Computed properties of FePt4Ni2Pd (Pm)

FePt4Ni2Pd was built from FeCo4Pd3 (Pm; itself made from Co by substitution) by replacing 66.7% of the Pd by Ni in an ordered pattern, then replacing Co by Pt.

Structure relaxed by r2SCAN in the program VASP. Also run on that structure: MGGAC (VASP). Relaxed separately: PBEsol (GPAW) and the machine-learned potential SevenNet-0.

Computing times, on virtual CPUs of a shared Intel Xeon server
Method | k-points | One run
r2SCAN (VASP) | 8×14×4 | not given
PBEsol (GPAW) | 8×14×4 | 9.4 min on 8 CPUs
MGGAC (VASP) | 8×14×4 | not given
SevenNet-0 | n/a | under 1 s on 1 CPU
One run is the wall time to compute the 8-atom cell from scratch, at fixed geometry with those k-points, plus any analysis of its bands, orbitals and charges, which differs between methods.

r2SCAN tends to overstate a metal's moments. MGGAC is a meta-GGA whose exchange comes from a model hole and depends on the kinetic energy density alone. The density of states is a broadened average over interpolated bands, and can be 20% or more from the value at the Fermi level itself. The spins were started parallel, and another order may lie lower.

The crystal is monoclinic (Pm). Its primitive cell in POSCAR format:
FePt4Ni2Pd
1.0
4.6433 0 -0.0644
0 2.7333 0
-1.6685 0 8.8277
Fe Pt Ni Pd
1 4 2 1
Direct
0.2574 0 0.7476
0.7595 0.5 0.7549
0.2398 0.5 0.2456
0.0218 0.5 0.5106
0.7414 0 0.2501
0.9897 0 0.9975
0.5146 0 0.5052
0.4757 0.5 0.9885

At 0 K, SevenNet-0 finds no imaginary vibration in a supercell of 64 atoms.

Formation energy (eV/atom): r2SCAN gives −0.156, PBEsol gives −0.085, SevenNet-0 gives −0.071
Spin moment per atom (μB): r2SCAN gives 0.82, PBEsol gives 0.73, MGGAC gives 0.86
Volume per atom (Å³): r2SCAN gives 13.97, PBEsol gives 13.60, SevenNet-0 gives 13.86
Bulk modulus (GPa): SevenNet-0 gives 229
Density of states at E_F (states/eV per atom): r2SCAN gives 0.77, PBEsol gives 1.16, MGGAC gives 0.64

It has no band gap in r2SCAN, and the states at the Fermi level are mainly Pt d and Ni d.